Relaxed structures: Pb3SnS3Se

One point defect at a time was put into Pb3SnS3Se: S-on-Se antisite; Pb-on-Se antisite. The perfect cell has 32 atoms. Its lattice was held, and the atoms relaxed.

Pb3SnS3Se (R3m), relaxed in r2SCAN:
{"group": "R3m", "cell": {"a": 4.232, "c": 41.494}, "sites": [["Pb", "3a", 0, 0, 0.1257], ["Pb", "3a", 0, 0, 0.3762], ["Pb", "3a", 0, 0, 0.6204], ["S", "3a", 0, 0, 0.2478], ["S", "3a", 0, 0, 0.5031], ["S", "3a", 0, 0, 0.7532], ["Se", "3a", 0, 0, 0.0004], ["Sn", "3a", 0, 0, 0.8732]]}

Pb3SnS3Se (R3m), relaxed in r2SCAN+rVV10:
{"group": "R3m", "cell": {"a": 4.208, "c": 41.237}, "sites": [["Pb", "3a", 0, 0, 0.3791], ["Pb", "3a", 0, 0, 0.6233], ["Pb", "3a", 0, 0, 0.8737], ["S", "3a", 0, 0, 0.2472], ["S", "3a", 0, 0, 0.4974], ["S", "3a", 0, 0, 0.7528], ["Se", "3a", 0, 0, 0.0001], ["Sn", "3a", 0, 0, 0.1264]]}

A neutral S-on-Se antisite in Pb3SnS3Se (R3m), 32-atom cell, relaxed in r2SCAN (doubtful: the cells may differ in a second way, such as a distortion that only some of them made, so their differences needn't come from the stated change):
{"group": "R3m", "cell": {"a": 8.464, "c": 41.494}, "sites": [["Pb", "3a", 0, 0, 0.3782], ["Pb", "3a", 0, 0, 0.6226], ["Pb", "3a", 0, 0, 0.8737], ["Pb", "9b", 0.0025, 0.5012, 0.378], ["Pb", "9b", 0.009, 0.5045, 0.8742], ["Pb", "9b", 0.0118, 0.5059, 0.624], ["S", "3a", 0, 0, 0.2472], ["S", "3a", 0, 0, 0.495], ["S", "3a", 0, 0, 0.7482], ["S", "3a", 0, 0, 0.9978], ["S", "9b", 0.1724, 0.3447, 0.5816], ["S", "9b", 0.1757, 0.3513, 0.087], ["S", "9b", 0.1757, 0.3514, 0.8325], ["Se", "9b", 0.1708, 0.3416, 0.3339], ["Sn", "3a", 0, 0, 0.1297], ["Sn", "9b", 0.0153, 0.5077, 0.1247]]}

A neutral S-on-Se antisite in Pb3SnS3Se (R3m), 32-atom cell, relaxed in PBEsol:
{"group": "R3m", "cell": {"a": 8.358, "c": 40.961}, "sites": [["Pb", "3a", 0, 0, 0.3789], ["Pb", "3a", 0, 0, 0.6228], ["Pb", "3a", 0, 0, 0.8734], ["Pb", "9b", 0.001, 0.5005, 0.8738], ["Pb", "9b", 0.0058, 0.5029, 0.6238], ["Pb", "9b", 0.1691, 0.3381, 0.7113], ["S", "3a", 0, 0, 0.0003], ["S", "3a", 0, 0, 0.2487], ["S", "3a", 0, 0, 0.4976], ["S", "3a", 0, 0, 0.7519], ["S", "9b", 0.1668, 0.3337, 0.0865], ["S", "9b", 0.1668, 0.3337, 0.5809], ["S", "9b", 0.1669, 0.3338, 0.8309], ["Se", "9b", 0.1668, 0.3335, 0.3337], ["Sn", "3a", 0, 0, 0.1261], ["Sn", "9b", 0.1669, 0.3338, 0.4591]]}

A neutral S-on-Se antisite in Pb3SnS3Se (R3m), 32-atom cell, relaxed in r2SCAN+rVV10 (doubtful: the cells may differ in a second way, such as a distortion that only some of them made, so their differences needn't come from the stated change):
{"group": "R3m", "cell": {"a": 8.416, "c": 41.237}, "sites": [["Pb", "3a", 0, 0, 0.1268], ["Pb", "3a", 0, 0, 0.3775], ["Pb", "3a", 0, 0, 0.6216], ["Pb", "9b", 0.0013, 0.5007, 0.6219], ["Pb", "9b", 0.1693, 0.3386, 0.4593], ["Pb", "9b", 0.171, 0.342, 0.7093], ["S", "3a", 0, 0, 0.001], ["S", "3a", 0, 0, 0.2502], ["S", "3a", 0, 0, 0.5039], ["S", "3a", 0, 0, 0.7521], ["S", "9b", 0.0075, 0.5037, 0.7521], ["S", "9b", 0.0115, 0.5057, 0.2465], ["S", "9b", 0.0117, 0.5058, 0.5016], ["Se", "9b", 0.0057, 0.5028, 0.9996], ["Sn", "3a", 0, 0, 0.8718], ["Sn", "9b", 0.1708, 0.3417, 0.2081]]}

A neutral Pb-on-Se antisite in Pb3SnS3Se (R3m), 32-atom cell, spin-polarized, relaxed in r2SCAN:
{"group": "R3m", "cell": {"a": 8.464, "c": 41.494}, "sites": [["Pb", "3a", 0, 0, 0.0004], ["Pb", "3a", 0, 0, 0.3775], ["Pb", "3a", 0, 0, 0.6246], ["Pb", "3a", 0, 0, 0.8737], ["Pb", "9b", 0.1669, 0.3338, 0.7146], ["Pb", "9b", 0.168, 0.3361, 0.2062], ["Pb", "9b", 0.169, 0.3381, 0.9543], ["S", "3a", 0, 0, 0.2451], ["S", "3a", 0, 0, 0.4975], ["S", "3a", 0, 0, 0.7555], ["S", "9b", 0.0009, 0.5004, 0.4974], ["S", "9b", 0.0014, 0.5007, 0.2468], ["S", "9b", 0.1678, 0.3356, 0.0871], ["Se", "9b", 0.0006, 0.5003, 0.0001], ["Sn", "3a", 0, 0, 0.1268], ["Sn", "9b", 0.1667, 0.3334, 0.4597]]}

A neutral Pb-on-Se antisite in Pb3SnS3Se (R3m), 32-atom cell, spin-polarized, relaxed in PBEsol (doubtful):
{"group": "R3m", "cell": {"a": 8.358, "c": 40.961}, "sites": [["Pb", "3a", 0, 0, 0.0007], ["Pb", "3a", 0, 0, 0.3779], ["Pb", "3a", 0, 0, 0.6232], ["Pb", "3a", 0, 0, 0.8733], ["Pb", "9b", 0.0022, 0.5011, 0.3804], ["Pb", "9b", 0.167, 0.3341, 0.206], ["Pb", "9b", 0.1689, 0.3377, 0.9547], ["S", "3a", 0, 0, 0.2454], ["S", "3a", 0, 0, 0.4975], ["S", "3a", 0, 0, 0.7557], ["S", "9b", 0.0009, 0.5005, 0.4977], ["S", "9b", 0.0026, 0.5013, 0.247], ["S", "9b", 0.1687, 0.3373, 0.0878], ["Se", "9b", 0.1667, 0.3334, 0.3338], ["Sn", "3a", 0, 0, 0.1261], ["Sn", "9b", 0.0002, 0.5001, 0.126]]}

A neutral Pb-on-Se antisite in Pb3SnS3Se (R3m), 32-atom cell, spin-polarized, relaxed in r2SCAN+rVV10:
{"group": "R3m", "cell": {"a": 8.416, "c": 41.237}, "sites": [["Pb", "3a", 0, 0, 0.1265], ["Pb", "3a", 0, 0, 0.3762], ["Pb", "3a", 0, 0, 0.6224], ["Pb", "3a", 0, 0, 0.9995], ["Pb", "9b", 0.002, 0.501, 0.1272], ["Pb", "9b", 0.0044, 0.5022, 0.3787], ["Pb", "9b", 0.167, 0.3339, 0.9526], ["S", "3a", 0, 0, 0.2445], ["S", "3a", 0, 0, 0.5025], ["S", "3a", 0, 0, 0.7548], ["S", "9b", 0.0026, 0.5013, 0.2459], ["S", "9b", 0.1675, 0.3349, 0.8358], ["S", "9b", 0.1678, 0.3356, 0.0863], ["Se", "9b", 0.167, 0.3339, 0.333], ["Sn", "3a", 0, 0, 0.8736], ["Sn", "9b", 0.1667, 0.3334, 0.2072]]}
